Relaxed structures: Au3Sb

The crystal structure of Au3Sb was changed from Pmm2 to Pmmn or P-6m2. The composition was held, and the atoms and the lattice relaxed within each structure's symmetry.

Au3Sb (Pmm2), unstable to distortion according to a learned potential, relaxed in PBEsol:
{"group": "Pmm2", "cell": {"a": 3.413, "b": 4.551, "c": 4.918}, "sites": [["Au", "1b", 0, 0.5, 0.358], ["Au", "1c", 0.5, 0, 0.4844], ["Au", "1d", 0.5, 0.5, 0.8452], ["Sb", "1a", 0, 0, 0.9924]]}
